Relaxed structures: Sc3Pd12In

The amount of Zn in Sc3Pd12In was varied, by putting it in place of one Pd atom (site 4 of 5) in cells of 32 and 16 atoms. In each cell the atoms and the lattice relaxed.

Sc3Pd12In (P4/mmm), relaxed in PBEsol:
{"group": "P4/mmm", "cell": {"a": 3.951, "c": 15.791}, "sites": [["In", "1b", 0, 0, 0.5], ["Pd", "1c", 0.5, 0.5, 0], ["Pd", "1d", 0.5, 0.5, 0.5], ["Pd", "2h", 0.5, 0.5, 0.2486], ["Pd", "4i", 0, 0.5, 0.1242], ["Pd", "4i", 0, 0.5, 0.3729], ["Sc", "1a", 0, 0, 0], ["Sc", "2g", 0, 0, 0.2494]]}

Sc3Pd12In (P4/mmm), relaxed in HSE06:
{"group": "P4/mmm", "cell": {"a": 3.984, "c": 15.984}, "sites": [["In", "1b", 0, 0, 0.5], ["Pd", "1c", 0.5, 0.5, 0], ["Pd", "1d", 0.5, 0.5, 0.5], ["Pd", "2h", 0.5, 0.5, 0.2479], ["Pd", "4i", 0, 0.5, 0.1241], ["Pd", "4i", 0, 0.5, 0.3726], ["Sc", "1a", 0, 0, 0], ["Sc", "2g", 0, 0, 0.2507]]}

Zn substituting for Pd (site 4 of 5) in Sc3Pd12In (P4/mmm), 4.17% Zn, relaxed in r2SCAN:
32
Lattice="-3.9104 4.0073 0 -3.9104 -4.0073 0 0 -4.0073 16.0727" pbc="T T T"
Pd -5.763 -2.004 0.04
Pd -2.058 -2.004 0.04
Zn -3.91 -2.004 1.998
Pd -5.866 0 1.995
Pd -1.955 0 1.995
Pd -3.91 2.004 1.997
Pd -5.766 -2.004 3.956
Pd -2.055 -2.004 3.956
Sc -3.91 -4.092 4.071
Sc -3.91 0.085 4.071
Pd -3.91 -2.004 6.001
Pd -5.866 0 5.978
Pd -1.955 0 5.978
Pd -3.91 2.004 5.968
In -3.91 -3.997 8.042
Pd -5.882 -2.004 8.031
Pd -1.939 -2.004 8.031
In -3.91 -0.01 8.042
Pd -3.91 -6.011 10.087
Pd -5.866 -4.007 10.083
Pd -1.955 -4.007 10.083
Pd -3.91 -2.004 10.073
Sc -3.91 -4.02 12.055
Pd -5.851 -2.004 12.083
Pd -1.97 -2.004 12.083
Sc -3.91 0.013 12.055
Pd -3.91 -6.011 14.07
Pd -5.866 -4.007 14.09
Pd -1.955 -4.007 14.09
Pd -3.91 -2.004 14.1
Sc -3.91 -3.915 16.012
Sc -3.91 -0.093 16.012

Zn substituting for Pd (site 4 of 5) in Sc3Pd12In (P4/mmm), 4.17% Zn, relaxed in PBEsol:
32
Lattice="-3.8855 3.9731 0 -3.8855 -3.9731 0 0 -3.9731 15.9431" pbc="T T T"
Pd -5.739 -1.987 0.034
Pd -2.033 -1.987 0.034
Zn -3.886 -1.987 1.982
Pd -5.828 0 1.979
Pd -1.943 0 1.979
Pd -3.886 1.987 1.981
Pd -5.741 -1.987 3.931
Pd -2.03 -1.987 3.931
Sc -3.886 -4.051 4.032
Sc -3.886 0.078 4.032
Pd -5.828 0 5.932
Pd -1.943 0 5.932
Pd -3.886 1.987 5.927
Pd -3.886 -1.987 5.952
In -3.886 -3.965 7.976
Pd -5.841 -1.987 7.968
Pd -1.93 -1.987 7.968
In -3.886 -0.008 7.976
Pd -3.886 -5.96 10.004
Pd -5.828 -3.973 10.001
Pd -1.943 -3.973 10.001
Pd -3.886 -1.987 9.993
Sc -3.886 -3.983 11.961
Pd -5.817 -1.987 11.982
Pd -1.954 -1.987 11.982
Sc -3.886 0.01 11.961
Pd -3.886 -5.96 13.956
Pd -5.828 -3.973 13.974
Pd -1.943 -3.973 13.974
Pd -3.886 -1.987 13.979
Sc -3.886 -3.888 15.887
Sc -3.886 -0.085 15.887

Zn substituting for Pd (site 4 of 5) in Sc3Pd12In (P4/mmm), 8.33% Zn, relaxed in r2SCAN:
16
Lattice="3.8705 0 0 0 4.0312 0 0 0 16.1485" pbc="T T T"
Pd 1.935 2.016 0.061
Pd 1.935 0 2.001
Zn 0 2.016 2.013
Pd 1.935 2.016 3.952
Sc 0 0 4.183
Pd 1.935 0 6.013
Pd 0 2.016 6
In 0 0 8.096
Pd 1.935 2.016 8.06
Pd 1.935 0 10.132
Pd 0 2.016 10.126
Sc 0 0 12.086
Pd 1.935 2.016 12.144
Pd 1.935 0 14.152
Pd 0 2.016 14.165
Sc 0 0 16.004

Zn substituting for Pd (site 4 of 5) in Sc3Pd12In (P4/mmm), 8.33% Zn, relaxed in PBEsol:
16
Lattice="3.845 0 0 0 3.9958 0 0 0 16.0282" pbc="T T T"
Pd 1.923 1.998 0.055
Pd 1.923 0 1.987
Zn 0 1.998 1.997
Pd 1.923 1.998 3.929
Sc 0 0 4.139
Pd 1.923 0 5.965
Pd 0 1.998 5.955
In 0 0 8.03
Pd 1.923 1.998 8.002
Pd 1.923 0 10.056
Pd 0 1.998 10.051
Sc 0 0 12.005
Pd 1.923 1.998 12.053
Pd 1.923 0 14.049
Pd 0 1.998 14.059
Sc 0 0 15.894

Zn substituting for Pd (site 4 of 5) in Sc3Pd12In (P4/mmm), 8.33% Zn, relaxed in HSE06:
16
Lattice="3.8769 0 0 0 4.0391 0 0 0 16.1921" pbc="T T T"
Pd 1.938 2.02 0.055
Pd 1.938 0 2.004
Zn 0 2.02 2.021
Pd 1.938 2.02 3.968
Sc 0 0 4.24
Pd 1.938 0 6.043
Pd 0 2.02 6.024
In 0 0 8.132
Pd 1.938 2.02 8.086
Pd 1.938 0 10.16
Pd 0 2.02 10.154
Sc 0 0 12.093
Pd 1.938 2.02 12.173
Pd 1.938 0 14.179
Pd 0 2.02 14.196
Sc 0 0 16.01
